Computed properties of Mg6S5Se (P-3m1)

This crystal was derived from Pb6S5Se (P-3m1; itself made from PbS by substitution) by replacing Pb by Mg.

Structure relaxed by r2SCAN in our DFT code. Relaxed separately: the hybrid HSE06 (our DFT code), PBEsol (our DFT code) and the machine-learned potential MACE-MPA-0.

Computing times, on virtual CPUs of a shared AMD EPYC server
Method | k-points | One run
r2SCAN (our DFT code) | 9×9×2 | 48 s on 1 CPU
PBEsol (our DFT code) | 9×9×2 | 27 s on 1 CPU
r2SCAN+SOC (our DFT code) | 9×9×2 | 47 s on 2 CPUs
TASK (VASP) | 9×9×2 | not given
HSE03 (VASP) | 5×5×1 | not given
HSE06 (our DFT code) | 9×9×2 | 36 s on 6 CPUs
MACE-MPA-0 | n/a | under 1 s on 1 CPU
One run is the wall time to compute the 12-atom cell from scratch, at fixed geometry with those k-points, plus any analysis of its bands, orbitals and charges, which differs between methods.

The formation energy's elemental references include the S8 molecule.

Band gap (eV): r2SCAN gives 2.67, HSE06 gives 2.92, PBEsol gives 1.94
Formation energy (eV/atom): r2SCAN gives −1.649, HSE06 gives −1.554, PBEsol gives −1.453, MACE-MPA-0 gives −1.391
Volume per atom (Å³): r2SCAN gives 18.07, HSE06 gives 17.98, PBEsol gives 17.85, MACE-MPA-0 gives 18.23
Bulk modulus (GPa): PBEsol gives 76, MACE-MPA-0 gives 72
Harmonic-mean electron mass (m_e): r2SCAN gives 0.345, HSE06 gives 0.327, PBEsol gives 0.332
Harmonic-mean hole mass (m_e): r2SCAN gives 0.55, HSE06 gives 0.50, PBEsol gives 0.50
Shear modulus (GPa): PBEsol gives 53, MACE-MPA-0 gives 47

In r2SCAN the gap is indirect; the valence edge is mainly Se p; the conduction edge is mainly Mg s. TASK in the program VASP disagrees on the band gap, giving 4.10 eV.

At 0 K, r2SCAN finds no imaginary vibration at the zone centre.

Trigonal, P-3m1 (No. 164), with a = 3.711 Å, c = 18.184 Å
S 1a (0, 0, 0), 2d (1/3, 2/3, 0.1645), 2d (2/3, 1/3, 0.3290)
Se 1b (0, 0, 1/2)
Mg 2d (2/3, 1/3, 0.0822), 2c (0, 0, 0.2467), 2d (1/3, 2/3, 0.4112)